Monoclinic Ti2V2CN from first principles

The starting structure is that of Ti2N (P4_2/mnm), with 1/2 of the N replaced by C and 1/2 of the Ti replaced by V in one ordered arrangement.

r2SCAN: meta-GGA DFT (VASP), gave the structure
PBEsol: plane-wave DFT (Quantum ESPRESSO), relaxed for itself
PET-OMAD-S: machine-learned potential, relaxed for itself

Computing times, on virtual CPUs of a shared Intel Xeon server
Method | k-points | One run
r2SCAN (VASP) | 6×6×7 | not given
r2SCAN (GPAW) | 6×6×7 | 18 min on 8 CPUs
PBEsol (Quantum ESPRESSO) | 6×6×7 | not given
PET-OMAD-S | n/a | under 1 s on 1 CPU
One run is the wall time to compute the 12-atom cell from scratch, at fixed geometry with those k-points, plus any analysis of its bands, orbitals and charges, which differs between methods.

The formation energy's elemental references include diamond-cubic C. The density of states is a broadened average over interpolated bands, and can be 20% or more from the value at the Fermi level itself. The k-mesh alone can make changes of about 3% in the density of states, so its trend here is hardly resolved.

Monoclinic, C2/m (No. 12), with a = 9.092 Å, b = 6.845 Å, c = 5.990 Å, β = 131.1°
C 2a (0, 0, 0), 2c (0, 0, 1/2)
N 4i (0.490, 0, 0.248)
Ti 4i (0.209, 0, 0.457), 4g (0, 0.299, 0)
V 4i (0.801, 0, 0.050), 4h (0, 0.297, 1/2)

Property | r2SCAN | PBEsol | PET-OMAD-S
Formation energy (eV/atom) | −0.962 | −0.951 | −0.953
Volume per atom (Å³) | 11.71 | 11.44 | 11.41
Density of states within 0.4 eV of E_F (states/eV per atom) | 0.60 | 0.62 | n/a

It has no band gap in r2SCAN, and the states at the Fermi level are mainly V d and Ti d.

At 0 K, PET-OMAD-S finds it unstable, with imaginary vibration at the zone centre (down to 253i cm⁻¹).